Relaxed structures from a DFT study of interstitial W in GeAsSe (Pnna)

They can include metastable forms and reference structures, such as a clean host or a free molecule. Learned potentials proposed many of the starting structures, and made any amorphous part.

A periodic cell (As16Ge16Se16W, charge +4), relaxed in r2SCAN+rVV10 with forces of up to 0.11 eV/Å left:
49
Lattice="10.1717 0 0 0 10.1885 0 0 0 11.9088" pbc="T T T"
W 1.355 4.387 0.231
Se 2.186 1.977 1.208
Se 5.617 8.47 1.2
Se 0.272 8.858 1.16
Se 7.173 1.571 1.375
As 3.109 5.596 1.379
As 5.019 4.053 1.572
As 7.956 6.142 1.57
As 9.53 4.241 1.769
Ge 1.116 0.283 2.648
Ge 3.904 7.694 2.683
Ge 6.362 10.066 2.818
Ge 9.212 7.787 2.89
Ge 3.729 2.582 3.025
Ge 8.469 2.493 3.128
Ge 1.233 5 3.183
Ge 6.361 5.241 3.235
As 2.774 9.362 4.115
As 4.64 0.767 4.359
As 9.729 0.925 4.474
Se 5.053 6.702 4.542
Se 0.533 6.807 4.479
As 8.047 9.278 4.452
Se 2.317 3.562 4.676
Se 7.323 3.725 4.767
Se 4.887 3.624 7.134
As 2.065 0.706 7.352
Se 9.911 3.65 7.366
Se 2.609 6.519 7.38
Se 8.066 6.672 7.387
As 5.535 9.348 7.506
As 7.265 0.945 7.58
As 0.304 9.167 7.597
Ge 4.011 5.167 8.646
Ge 1.063 2.354 8.815
Ge 6.15 2.672 8.899
Ge 8.858 5.087 8.938
Ge 6.626 7.706 8.978
Ge 3.739 10.149 8.992
Ge 8.883 0.029 9.197
Ge 1.466 7.654 9.153
As 2.687 3.638 10.143
As 5.457 6.068 10.386
Se 4.431 1.799 10.476
As 7.14 4.256 10.504
Se 9.935 1.598 10.649
As 0.378 5.932 10.572
Se 3.001 8.642 10.655
Se 8.017 8.617 10.683

A periodic cell (As16Ge16Se16W, charge +4, net moment 2 μB), relaxed in r2SCAN+rVV10 with forces of up to 0.15 eV/Å left:
49
Lattice="10.1717 0 0 0 10.1885 0 0 0 11.9088" pbc="T T T"
W 3.853 0.015 0.223
Se 7.153 1.522 1.312
Se 0.461 8.592 1.3
Se 2.266 1.512 1.391
Se 5.355 8.613 1.383
As 9.775 4.159 1.515
As 8.068 5.919 1.496
As 4.697 4.19 1.61
As 2.94 5.891 1.579
Ge 6.366 0.021 2.947
Ge 8.6 2.538 2.931
Ge 9.175 7.594 2.918
Ge 1.234 10.099 2.935
Ge 6.393 5.114 3.142
Ge 3.728 2.582 3.184
Ge 1.225 5.032 3.154
Ge 3.864 7.534 3.155
As 9.707 0.899 4.401
As 8.064 9.228 4.408
As 4.702 0.831 4.575
Se 2.071 3.394 4.641
Se 7.272 3.523 4.637
Se 0.341 6.635 4.638
Se 5.521 6.744 4.627
As 2.887 9.284 4.558
Se 4.656 3.47 7.298
Se 9.824 3.538 7.28
Se 8.007 6.676 7.259
Se 2.947 6.764 7.311
As 5.625 9.312 7.349
As 2.033 0.929 7.397
As 7.361 0.899 7.453
As 0.289 9.345 7.459
Ge 6.353 2.71 8.72
Ge 3.841 0.015 8.758
Ge 3.804 5.117 8.796
Ge 8.907 5.115 8.769
Ge 1.29 7.562 8.755
Ge 6.616 7.671 8.908
Ge 1.033 2.572 8.963
Ge 8.906 0.039 9.173
As 5.483 6.018 10.336
As 2.118 4.275 10.389
As 7.196 4.271 10.399
As 0.385 6.013 10.405
Se 4.559 1.608 10.467
Se 3.121 8.61 10.465
Se 7.95 8.646 10.62
Se 9.826 1.618 10.653

A periodic cell (As16Ge16Se16W, charge +2), relaxed in r2SCAN+rVV10 with forces of up to 0.22 eV/Å left:
49
Lattice="10.1717 0 0 0 10.1885 0 0 0 11.9088" pbc="T T T"
W 0.786 5.574 0.867
Se 7.275 1.538 1.227
As 0.188 3.318 1.151
Se 5.376 8.742 1.217
As 8.36 5.98 1.283
Se 0.436 8.251 1.308
As 4.772 4.002 1.435
As 3.215 5.89 1.353
Se 2.155 1.466 1.452
Ge 6.298 0.057 2.777
Ge 8.859 2.28 2.829
Ge 6.649 4.943 2.797
Ge 4.2 7.567 2.898
Ge 1.387 9.865 2.898
Ge 8.936 7.612 2.982
Ge 3.566 2.594 3.07
Ge 1.104 5.319 3.335
As 9.826 0.671 4.369
Se 7.647 3.539 4.436
Se 5.743 6.519 4.363
As 7.907 9.298 4.404
As 4.676 0.894 4.46
As 3.093 9.145 4.493
Se 2.208 3.747 4.671
Se 0.149 6.819 4.827
Se 2.82 6.695 7.249
Se 9.772 3.56 7.337
Se 7.804 6.642 7.273
Se 4.673 3.572 7.358
As 0.396 9.461 7.444
As 2.137 1.031 7.536
As 7.167 0.974 7.545
As 5.455 9.37 7.547
Ge 8.692 5.086 8.766
Ge 3.806 5.219 8.804
Ge 1.478 7.806 8.869
Ge 0.968 2.597 9.04
Ge 6.058 2.599 9.048
Ge 6.531 7.704 8.985
Ge 8.856 0.036 9.078
Ge 3.774 0.076 9.124
As 0.295 6.098 10.197
As 2.023 4.387 10.392
As 7.115 4.312 10.489
As 5.403 6.09 10.452
Se 2.873 8.64 10.585
Se 8.074 8.576 10.569
Se 4.62 1.637 10.673
Se 9.738 1.582 10.665

A periodic cell (As16Ge16Se16W), relaxed in r2SCAN+rVV10 with forces of up to 0.17 eV/Å left:
49
Lattice="10.1717 0 0 0 10.1885 0 0 0 11.9088" pbc="T T T"
Se 6.55 8.561 0.527
W 4.637 9.729 0.686
Se 0.38 8.667 1.335
As 8.155 5.872 1.438
Se 2.571 1.325 1.452
Se 7.045 1.839 1.476
As 4.621 4.257 1.618
As 2.889 6.004 1.58
As 9.86 4.158 1.665
Ge 3.913 8.058 2.557
Ge 6.001 0.168 2.854
Ge 9.046 7.676 2.889
Ge 1.214 -0.001 2.969
Ge 8.567 2.675 3.11
Ge 6.365 5.237 3.054
Ge 3.654 2.623 3.221
Ge 1.253 5.206 3.236
Se 5.47 7.094 4.212
As 7.798 9.315 4.268
As 9.587 0.9 4.433
As 2.851 9.215 4.512
As 4.553 0.904 4.719
Se 2.093 3.575 4.721
Se 7.234 3.804 4.731
Se 0.232 6.792 4.659
Se 7.758 6.43 7.108
Se 9.716 3.401 7.248
Se 2.945 6.677 7.31
As 0.42 9.401 7.271
As 2.159 0.929 7.429
As 7.1 0.857 7.499
Se 4.639 3.406 7.453
As 5.417 9.234 7.509
Ge 8.82 5.031 8.696
Ge 6.547 7.511 8.813
Ge 8.94 0.023 8.898
Ge 1.014 2.533 8.919
Ge 3.741 5.076 8.861
Ge 1.488 7.778 8.86
Ge 6.111 2.463 9.065
Ge 3.638 9.947 9.143
Se 8.331 8.336 10.209
As 0.321 6.016 10.252
As 2.01 4.23 10.399
As 7.199 4.213 10.436
As 5.468 5.961 10.395
Se 9.78 1.484 10.553
Se 4.524 1.44 10.664
Se 3.225 8.422 11.127

A periodic cell (As16Ge16Se16W, net moment 2 μB), relaxed in r2SCAN+rVV10 with forces of up to 0.13 eV/Å left:
49
Lattice="10.1717 0 0 0 10.1885 0 0 0 11.9088" pbc="T T T"
Se 7.333 1.761 0.898
As 4.833 4.199 1.226
Se 0.387 8.557 1.248
Se 2.215 1.57 1.434
W 4.861 1.606 1.437
As 2.973 5.845 1.407
As 8.169 5.854 1.379
Se 5.194 9.034 1.362
As 9.908 4.112 1.488
Ge 8.635 2.465 2.775
Ge 9.072 7.605 2.841
Ge 1.263 10.08 2.826
Ge 6.404 5.017 2.895
Ge 3.939 7.601 2.865
Ge 1.345 5.054 3.089
Ge 5.989 0.213 3.247
Ge 3.751 2.221 3.547
As 9.717 0.869 4.298
As 7.955 9.296 4.324
Se 5.522 6.655 4.378
Se 7.252 3.436 4.458
As 2.62 8.895 4.5
Se 0.239 6.578 4.557
Se 2.324 3.654 4.752
As 4.334 0.385 5.103
Se 9.785 3.511 7.207
Se 3.027 6.686 7.26
Se 7.931 6.749 7.266
Se 4.814 3.526 7.357
As 2.142 0.917 7.476
As 0.401 9.338 7.462
As 7.251 0.906 7.578
As 5.531 9.312 7.558
Ge 8.881 5.126 8.682
Ge 3.875 5.127 8.834
Ge 1.533 7.653 8.845
Ge 1.043 2.598 8.885
Ge 6.214 2.585 9.034
Ge 3.791 0.01 9.085
Ge 6.592 7.664 9.05
Ge 8.941 10.173 9.139
As 2.092 4.284 10.332
As 0.379 6.031 10.261
As 7.315 4.282 10.414
As 5.518 5.968 10.487
Se 9.858 1.629 10.564
Se 4.546 1.728 10.614
Se 2.888 8.612 10.562
Se 8.087 8.603 10.67

A periodic cell (As16Ge16Se16W, charge -2), relaxed in r2SCAN+rVV10 with forces of up to 0.28 eV/Å left:
49
Lattice="10.1717 0 0 0 10.1885 0 0 0 11.9088" pbc="T T T"
Se 1.799 1.531 0.37
As 9.69 4.298 1.114
Se 5.449 8.712 1.337
As 3.21 5.912 1.387
As 8.018 6.017 1.525
Se 0.221 8.926 1.542
As 4.847 4.07 1.635
Se 7.421 1.545 1.661
W 1.086 2.582 2.271
Ge 1.472 5.009 2.828
Ge 4.008 7.654 2.903
Ge 3.488 2.579 3.043
Ge 9.133 7.598 3.008
Ge 6.348 10.137 3.003
Ge 6.467 5.061 3.167
Ge 1.036 0.22 3.268
Ge 8.945 2.31 3.356
As 4.589 0.878 4.464
Se 0.479 6.491 4.454
As 2.9 9.232 4.467
Se 5.345 6.613 4.588
As 7.781 8.909 4.606
Se 2.207 3.593 4.819
Se 7.497 3.67 4.758
As 9.432 0.476 4.974
Se 4.706 3.553 7.231
Se 9.975 3.758 7.247
As 7.098 0.855 7.35
Se 8.092 6.707 7.336
Se 2.882 6.755 7.332
As 0.47 9.329 7.41
As 2.172 0.938 7.511
As 5.394 9.253 7.481
Ge 6.149 2.564 8.847
Ge 3.799 5.126 8.754
Ge 8.842 0.017 8.874
Ge 1.043 2.611 8.91
Ge 8.973 5.136 8.892
Ge 6.588 7.658 8.927
Ge 1.426 7.676 9.04
Ge 3.799 10.186 9.137
Se 9.501 1.74 10.343
As 5.495 5.988 10.342
As 2.216 4.184 10.421
As 7.206 4.206 10.356
Se 8.011 8.708 10.521
Se 4.781 1.626 10.553
As 0.473 5.918 10.579
Se 2.958 8.608 10.665

A periodic cell (As16Ge16Se16W, charge -4), relaxed in r2SCAN+rVV10 with forces of up to 0.27 eV/Å left:
49
Lattice="10.1717 0 0 0 10.1885 0 0 0 11.9088" pbc="T T T"
Se 2.309 1.475 1.101
Se 0.195 8.681 1.096
Se 5.251 8.841 1.064
Se 7.26 1.776 1.155
As 9.835 4.318 1.44
As 8.012 5.944 1.394
As 4.578 4.247 1.499
As 2.983 6.083 1.518
Ge 6.219 0.251 2.688
Ge 1.353 10.059 2.709
Ge 8.748 2.579 2.803
Ge 8.979 7.761 2.764
Ge 4.064 7.766 2.93
Ge 3.55 2.533 2.975
Ge 6.341 5.073 3.015
W 3.795 0.059 3.13
Ge 1.268 5.266 3.06
As 9.797 0.879 4.222
As 7.934 9.46 4.212
Se 7.371 3.546 4.511
Se 2.011 3.58 4.509
Se 5.573 6.733 4.495
Se 0.235 6.855 4.479
As 4.676 0.757 5.364
As 3.027 9.165 5.365
As 2.051 0.62 6.94
As 5.694 9.275 7.23
Se 4.733 3.578 7.33
Se 2.974 6.53 7.332
Se 9.974 3.442 7.447
Se 7.877 6.531 7.379
As 7.402 0.851 7.538
As 0.218 9.183 7.497
Ge 3.807 10.155 8.695
Ge 8.925 5.013 8.831
Ge 1.473 7.599 8.844
Ge 6.19 2.506 8.879
Ge 3.81 5.026 8.984
Ge 1.292 2.368 9.109
Ge 6.478 7.623 9.054
Ge 8.944 10.153 9.251
Se 4.679 1.474 10.375
As 7.268 4.085 10.424
As 0.371 6.045 10.377
Se 2.932 8.677 10.373
As 2.05 4.293 10.536
As 5.551 5.833 10.54
Se 9.77 1.6 10.726
Se 8.048 8.501 10.693

A periodic cell (As16Ge16Se16W, charge +6), relaxed in r2SCAN+rVV10 with forces of up to 0.11 eV/Å left:
49
Lattice="10.1717 0 0 0 10.1885 0 0 0 11.9088" pbc="T T T"
W 2.267 4.015 0.799
Se 7.171 1.596 1.191
Se 5.512 8.505 1.21
Se 2.306 1.514 1.336
As 8.2 5.867 1.347
As 4.641 4.069 1.437
Se 0.681 8.239 1.415
As 9.961 4.12 1.751
As 2.449 6.321 1.781
Ge 6.35 10.149 2.707
Ge 8.655 2.349 2.889
Ge 1.283 10.08 2.928
Ge 6.491 5.038 2.972
Ge 9.089 7.482 3.018
Ge 4.14 7.716 2.958
Ge 3.683 2.534 3.133
Ge 1.151 5.058 3.59
As 7.954 9.208 4.326
As 9.715 0.77 4.429
As 4.788 0.813 4.473
Se 7.289 3.455 4.5
Se 5.328 6.402 4.514
As 3.012 9.263 4.47
Se 2.341 3.486 4.848
Se 0.082 6.636 4.909
Se 7.701 6.491 7.099
Se 2.665 6.514 7.199
Se 4.68 3.438 7.4
Se 9.968 3.647 7.448
As 0.531 9.55 7.384
As 7.298 1.029 7.549
As 5.546 9.43 7.472
As 2.288 1.088 7.584
Ge 3.955 5.245 8.667
Ge 8.724 5.172 8.747
Ge 6.526 7.622 8.768
Ge 1.443 7.802 8.807
Ge 9.028 0.109 9.029
Ge 3.878 0.003 9.129
Ge 1.047 2.533 9.129
Ge 6.125 2.551 9.101
As 10.008 6.643 10.288
As 7.14 4.329 10.443
As 2.225 4.363 10.405
As 5.438 6.12 10.394
Se 8.274 8.405 10.41
Se 2.953 8.5 10.486
Se 4.814 1.44 10.731
Se 9.794 1.557 10.751

A periodic cell (As16Ge16Se16W, charge -3, net moment 1 μB), relaxed in r2SCAN+rVV10 with forces of up to 0.19 eV/Å left:
49
Lattice="10.1717 0 0 0 10.1885 0 0 0 11.9088" pbc="T T T"
Se 1.781 1.718 0.331
As 9.636 4.136 0.939
Se 5.427 8.793 1.331
As 3.18 5.966 1.44
As 8.102 6.035 1.448
Se 0.293 8.985 1.526
As 4.839 4.135 1.626
Se 7.431 1.582 1.663
W 1.079 2.695 2.325
Ge 9.171 7.635 2.949
Ge 4.03 7.712 2.913
Ge 3.517 2.595 3.021
Ge 1.515 5.047 2.962
Ge 6.372 10.168 3.01
Ge 6.53 5.114 3.094
Ge 1.081 0.296 3.265
Ge 8.946 2.366 3.364
As 4.634 0.907 4.485
Se 0.472 6.574 4.487
Se 5.428 6.658 4.54
As 2.938 9.279 4.49
As 7.83 8.931 4.58
Se 7.469 3.721 4.744
Se 2.286 3.643 4.844
As 9.458 0.517 4.961
Se 4.698 3.547 7.225
As 7.059 0.824 7.326
Se 9.951 3.738 7.298
Se 2.901 6.779 7.303
Se 8.099 6.636 7.404
As 0.465 9.294 7.383
As 2.151 0.907 7.479
As 5.38 9.194 7.484
Ge 3.756 5.123 8.74
Ge 6.113 2.525 8.834
Ge 8.83 10.177 8.831
Ge 1.04 2.551 8.921
Ge 8.952 5.065 9.001
Ge 1.328 7.57 9.025
Ge 6.58 7.62 8.952
Ge 3.75 10.132 9.109
Se 9.503 1.671 10.347
As 5.453 5.955 10.343
As 2.244 4.077 10.443
As 7.135 4.144 10.393
Se 4.762 1.554 10.53
Se 8.023 8.693 10.51
Se 2.861 8.598 10.634
As 0.439 5.733 10.755

A periodic cell (As16Ge16Se16W, charge -1, net moment 1 μB), relaxed in r2SCAN+rVV10 with forces of up to 0.29 eV/Å left:
49
Lattice="10.1717 0 0 0 10.1885 0 0 0 11.9088" pbc="T T T"
Se 1.745 1.468 0.374
As 9.943 4.467 1.278
Se 5.479 8.703 1.325
As 3.212 5.909 1.433
Se 0.246 8.834 1.549
Se 7.459 1.556 1.603
As 4.853 4.07 1.63
As 8.018 5.957 1.576
W 1.141 2.539 2.282
Ge 4.067 7.652 2.919
Ge 3.54 2.527 3.001
Ge 1.46 5.179 2.962
Ge 9.085 7.598 3.036
Ge 6.363 10.171 2.957
Ge 1.047 0.16 3.246
Ge 6.456 5.01 3.214
Ge 8.967 2.266 3.328
As 4.62 0.873 4.463
As 2.927 9.226 4.469
Se 0.422 6.596 4.58
Se 5.364 6.588 4.621
As 7.742 8.949 4.595
Se 2.182 3.613 4.713
Se 7.513 3.6 4.758
As 9.44 0.466 4.942
Se 4.71 3.531 7.239
Se 9.932 3.7 7.199
Se 2.896 6.734 7.293
Se 8.02 6.716 7.273
As 7.099 0.864 7.378
As 0.453 9.326 7.448
As 2.156 0.935 7.534
As 5.39 9.27 7.494
Ge 3.795 5.112 8.741
Ge 8.93 5.139 8.783
Ge 8.823 0.01 8.913
Ge 1.006 2.62 8.903
Ge 6.133 2.554 8.887
Ge 6.569 7.653 8.921
Ge 1.482 7.684 8.988
Ge 3.799 0.009 9.15
As 7.212 4.236 10.329
As 5.473 5.987 10.336
Se 9.477 1.757 10.355
As 2.151 4.238 10.383
As 0.417 5.987 10.426
Se 7.995 8.677 10.528
Se 4.756 1.625 10.593
Se 2.95 8.594 10.655

A periodic cell (As16Ge16Se16W, charge +1, net moment 1 μB), relaxed in r2SCAN+rVV10 with forces of up to 0.16 eV/Å left:
49
Lattice="10.1717 0 0 0 10.1885 0 0 0 11.9088" pbc="T T T"
W 0.76 5.596 0.832
As 0.139 3.311 1.078
As 8.319 5.995 1.242
Se 5.354 8.795 1.224
Se 7.315 1.562 1.277
As 3.251 5.933 1.301
Se 0.442 8.28 1.302
Se 2.155 1.487 1.467
As 4.753 4.015 1.457
Ge 6.31 0.077 2.796
Ge 6.651 4.941 2.793
Ge 8.894 2.357 2.885
Ge 4.193 7.58 2.896
Ge 1.386 9.893 2.899
Ge 8.944 7.596 2.958
Ge 3.583 2.57 3.077
Ge 1.135 5.306 3.276
Se 5.758 6.542 4.348
As 9.812 0.664 4.38
As 7.911 9.271 4.399
As 4.702 0.898 4.495
Se 7.567 3.538 4.488
As 3.096 9.17 4.489
Se 2.222 3.745 4.65
Se 0.158 6.788 4.792
Se 7.789 6.606 7.245
Se 2.838 6.684 7.267
Se 9.77 3.531 7.364
Se 4.652 3.562 7.394
As 0.421 9.458 7.416
As 7.151 0.965 7.53
As 5.446 9.353 7.525
As 2.15 1.038 7.562
Ge 8.696 5.087 8.774
Ge 3.787 5.207 8.848
Ge 1.463 7.795 8.867
Ge 8.864 0.029 9.037
Ge 6.532 7.687 8.954
Ge 3.789 0.053 9.133
Ge 0.976 2.594 9.08
Ge 6.062 2.585 9.062
As 0.276 6.101 10.215
As 2.001 4.41 10.439
As 7.123 4.3 10.499
As 5.419 6.09 10.455
Se 8.087 8.557 10.526
Se 2.877 8.617 10.586
Se 9.719 1.549 10.656
Se 4.637 1.609 10.688

A periodic cell (As16Ge16Se16W, charge +3, net moment 1 μB), relaxed in r2SCAN+rVV10 with forces of up to 0.14 eV/Å left:
49
Lattice="10.1717 0 0 0 10.1885 0 0 0 11.9088" pbc="T T T"
W 0.821 5.58 0.826
Se 7.247 1.567 1.235
As 0.208 3.303 1.211
As 8.344 5.924 1.221
Se 0.461 8.274 1.249
Se 5.376 8.742 1.178
As 3.248 5.859 1.334
Se 2.108 1.516 1.391
As 4.824 3.966 1.39
Ge 6.292 0.039 2.759
Ge 6.659 4.932 2.794
Ge 8.829 2.252 2.866
Ge 4.219 7.565 2.87
Ge 8.975 7.568 2.904
Ge 1.374 9.884 2.855
Ge 3.586 2.571 3.034
Ge 1.155 5.314 3.306
Se 5.748 6.513 4.345
As 7.905 9.221 4.349
As 9.808 0.618 4.357
As 4.681 0.883 4.446
As 3.08 9.147 4.444
Se 7.672 3.566 4.456
Se 2.248 3.736 4.633
Se 0.171 6.805 4.776
Se 7.79 6.635 7.264
Se 2.797 6.675 7.28
Se 4.626 3.567 7.418
Se 9.801 3.558 7.391
As 5.45 9.39 7.539
As 0.393 9.488 7.474
As 7.159 0.995 7.565
As 2.139 1.058 7.596
Ge 8.667 5.088 8.774
Ge 3.802 5.235 8.854
Ge 1.476 7.829 8.884
Ge 6.529 7.717 8.97
Ge 8.845 0.054 9.101
Ge 0.966 2.602 9.12
Ge 6.046 2.603 9.085
Ge 3.789 0.074 9.152
As 0.242 6.151 10.2
As 1.967 4.458 10.439
As 7.109 4.319 10.515
As 5.412 6.112 10.469
Se 2.896 8.623 10.599
Se 8.062 8.578 10.573
Se 4.62 1.63 10.715
Se 9.712 1.597 10.718

A periodic cell (As16Ge16Se16W, charge +5, net moment 1 μB), relaxed in r2SCAN+rVV10 with forces of up to 0.17 eV/Å left:
49
Lattice="10.1717 0 0 0 10.1885 0 0 0 11.9088" pbc="T T T"
W 3.839 10.174 0.308
Se 2.223 1.518 1.35
Se 7.22 1.553 1.336
Se 0.403 8.579 1.298
Se 5.412 8.601 1.35
As 9.791 4.173 1.542
As 8.061 5.901 1.487
As 4.686 4.191 1.597
As 2.951 5.915 1.57
Ge 6.372 0.058 2.934
Ge 9.143 7.58 2.929
Ge 1.22 10.074 2.918
Ge 8.647 2.543 2.978
Ge 6.396 5.082 3.138
Ge 3.721 2.595 3.183
Ge 1.245 5.061 3.162
Ge 3.89 7.527 3.162
As 9.729 0.875 4.428
As 8.048 9.235 4.405
As 2.892 9.284 4.533
As 4.694 0.837 4.558
Se 2.072 3.397 4.636
Se 0.343 6.654 4.639
Se 5.557 6.742 4.615
Se 7.282 3.519 4.657
Se 8.021 6.658 7.24
Se 4.594 3.439 7.27
Se 9.806 3.518 7.297
Se 2.969 6.777 7.256
As 7.356 0.867 7.424
As 5.577 9.3 7.379
As 0.314 9.441 7.433
As 2.117 0.984 7.465
Ge 6.424 2.81 8.544
Ge 1.152 7.451 8.52
Ge 3.783 5.121 8.768
Ge 8.885 5.101 8.784
Ge 6.636 7.668 8.884
Ge 3.848 10.18 8.879
Ge 1.015 2.579 8.999
Ge 8.903 0.048 9.175
As 5.449 6.047 10.296
As 2.117 4.296 10.38
As 7.133 4.274 10.383
As 0.395 6.041 10.371
Se 7.994 8.604 10.596
Se 2.844 8.768 10.646
Se 4.896 1.36 10.669
Se 9.781 1.639 10.67

A periodic cell (As16Ge16Se16W, charge +6), relaxed in r2SCAN+rVV10 with forces of up to 0.14 eV/Å left:
49
Lattice="10.1717 0 0 0 10.1885 0 0 0 11.9088" pbc="T T T"
W 0.864 5.767 0.346
Se 5.535 8.6 1.07
Se 7.176 1.673 1.23
Se 0.47 8.287 1.18
Se 2.078 1.494 1.312
As 8.297 5.769 1.257
As 4.744 3.985 1.376
As 3.09 5.852 1.608
As 10.005 3.987 1.667
Ge 6.363 10.144 2.658
Ge 4.246 7.664 2.806
Ge 1.444 9.931 2.768
Ge 3.609 2.394 2.923
Ge 6.458 4.845 2.944
Ge 9.098 7.447 2.886
Ge 8.676 2.196 3.001
Ge 1.431 5.06 3.357
As 9.868 0.568 4.346
As 7.986 9.143 4.264
As 4.783 0.811 4.371
Se 5.661 6.546 4.358
As 3.118 9.161 4.388
Se 7.532 3.516 4.576
Se 2.405 3.443 4.698
Se 0.274 6.592 4.666
Se 7.771 6.638 7.154
Se 2.666 6.534 7.297
Se 4.592 3.559 7.443
Se 10.043 3.738 7.45
As 0.467 9.605 7.419
As 7.186 1.004 7.605
As 5.454 9.413 7.598
As 2.224 1.142 7.67
Ge 8.593 5.088 8.681
Ge 1.488 7.91 8.809
Ge 3.81 5.231 8.884
Ge 6.527 7.653 8.889
Ge 8.935 0.104 9.078
Ge 6.022 2.591 9.095
Ge 3.807 0.069 9.24
Ge 0.97 2.59 9.228
As 9.983 6.637 10.145
As 7.118 4.307 10.464
As 5.439 6.12 10.477
Se 8.242 8.439 10.52
As 2.014 4.451 10.591
Se 2.895 8.555 10.601
Se 9.631 1.629 10.755
Se 4.589 1.679 10.777

A periodic cell (As16Ge16Se16W, charge +4), relaxed in r2SCAN+rVV10 with forces of up to 0.10 eV/Å left:
49
Lattice="10.1717 0 0 0 10.1885 0 0 0 11.9088" pbc="T T T"
W 4.67 1.583 1.134
As 2.987 5.648 1.089
As 4.909 4.12 1.187
Se 4.537 9.342 1.371
Se 7.058 1.083 1.516
Se 2.241 1.942 1.523
As 9.662 3.935 1.5
As 8.376 6.01 1.477
Se 0.781 8.717 1.453
Ge 1.597 4.431 2.786
Ge 6.41 5.303 2.774
Ge 3.158 7.524 2.924
Ge 1.348 0.268 3.011
Ge 8.387 2.433 2.974
Ge 9.625 7.491 3.042
Ge 6.324 9.224 3.19
Ge 4.619 2.426 3.601
Se 5.362 6.924 4.163
Se 1.002 6.275 4.371
As 9.665 0.966 4.471
Se 6.783 3.56 4.454
As 8.409 9.005 4.591
Se 2.897 3.634 4.682
As 2.746 9.297 4.713
As 4.903 0.255 4.944
Se 7.911 6.653 7.131
Se 2.847 6.656 7.17
As 1.982 1.005 7.39
Se 4.699 3.536 7.407
Se 9.604 3.523 7.352
As 0.292 9.37 7.425
As 5.549 9.676 7.458
As 7.339 1.224 7.56
Ge 6.491 7.697 8.705
Ge 3.717 5.191 8.779
Ge 8.789 5.218 8.791
Ge 1.453 7.705 8.784
Ge 3.643 0.102 8.947
Ge 0.922 2.611 8.981
Ge 8.89 0.064 9.11
Ge 6.178 2.777 9.084
As 0.294 6.182 10.312
As 5.337 6.227 10.299
As 1.976 4.393 10.358
Se 2.969 8.602 10.413
Se 4.394 1.828 10.544
As 7.089 4.526 10.529
Se 7.722 8.721 10.461
Se 9.821 1.546 10.684

A periodic cell (As16Ge16Se16W, charge +3, net moment 3 μB), relaxed in r2SCAN+rVV10 with forces of up to 0.11 eV/Å left:
49
Lattice="10.1717 0 0 0 10.1885 0 0 0 11.9088" pbc="T T T"
W 5.055 0 0.003
Se 2.84 1.131 1.148
Se 0.508 8.433 1.198
Se 6.711 1.485 1.433
As 9.723 4.172 1.355
As 7.995 5.917 1.476
As 4.729 4.17 1.607
As 2.989 5.885 1.591
Se 5.578 8.324 1.667
Ge 1.474 9.99 2.661
Ge 8.708 2.468 2.792
Ge 9.208 7.55 2.873
Ge 3.757 2.419 3.022
Ge 1.22 4.939 3.037
Ge 6.409 5.046 3.184
Ge 6.369 10.049 3.168
Ge 3.933 7.419 3.258
As 9.958 0.879 4.163
Se 2.041 3.232 4.447
As 8.298 9.239 4.427
Se 7.379 3.357 4.531
As 2.839 9.187 4.54
As 4.615 0.755 4.64
Se 0.327 6.494 4.572
Se 5.514 6.554 4.784
Se 4.6 3.635 7.134
Se 9.792 3.691 7.346
As 5.504 9.429 7.268
As 7.274 1.002 7.378
Se 2.728 6.829 7.395
As 1.819 0.943 7.486
Se 8.083 6.952 7.473
As 0.157 9.305 7.764
Ge 3.752 0.134 8.741
Ge 6.182 2.772 8.66
Ge 3.706 5.141 8.737
Ge 8.901 5.244 8.884
Ge 6.363 7.768 8.89
Ge 0.909 2.631 9.043
Ge 1.405 7.718 9.141
Ge 8.638 0.201 9.257
Se 4.535 1.861 10.245
As 7.128 4.301 10.329
As 5.392 6.019 10.307
As 2.118 4.267 10.44
Se 3.414 8.698 10.48
As 0.388 6.01 10.576
Se 9.608 1.753 10.722
Se 7.274 9.057 10.768

A periodic cell (As16Ge16Se16W, charge -4), relaxed in r2SCAN+rVV10:
49
Lattice="10.1717 0 0 0 10.1885 0 0 0 11.9088" pbc="T T T"
W 1.681 4.335 0.954
As 3.001 6.46 0.963
As 4.478 4.489 1.081
Se 2.2 1.882 1.307
As 9.403 4.029 1.336
Se 0.343 8.739 1.439
Se 5.365 8.732 1.382
Se 7.276 1.421 1.485
As 8.002 6.061 1.451
Ge 6.119 5.221 2.841
Ge 3.824 7.7 2.921
Ge 1.153 0.259 2.957
Ge 3.965 2.574 3.036
Ge 9.166 7.571 3.004
Ge 6.312 10.097 3.035
Ge 8.577 2.547 3.153
Ge 1.396 4.796 3.315
As 2.808 9.319 4.446
Se 6.856 3.596 4.461
Se 5.284 6.687 4.534
As 8.004 9.125 4.529
Se 0.339 6.419 4.645
As 4.645 0.726 4.681
As 9.598 0.819 4.688
Se 2.437 3.39 4.863
Se 7.579 6.41 6.966
Se 9.723 3.467 7.242
Se 4.774 3.457 7.402
Se 2.977 6.666 7.431
As 0.606 9.29 7.369
As 5.517 9.363 7.409
As 2.25 0.921 7.453
As 7.276 0.925 7.455
Ge 9.121 5.447 8.629
Ge 0.999 2.491 8.827
Ge 6.519 7.561 8.763
Ge 3.933 5.09 8.889
Ge 9.018 10.098 8.891
Ge 6.316 2.589 9.013
Ge 3.897 0.048 9.079
Ge 1.377 7.53 9.121
As 2.234 4.006 10.279
As 7.453 4.339 10.294
Se 8.229 8.376 10.305
Se 9.839 1.459 10.514
As 5.605 5.949 10.471
Se 4.904 1.557 10.637
Se 2.986 8.688 10.597
As 0.587 5.637 10.971
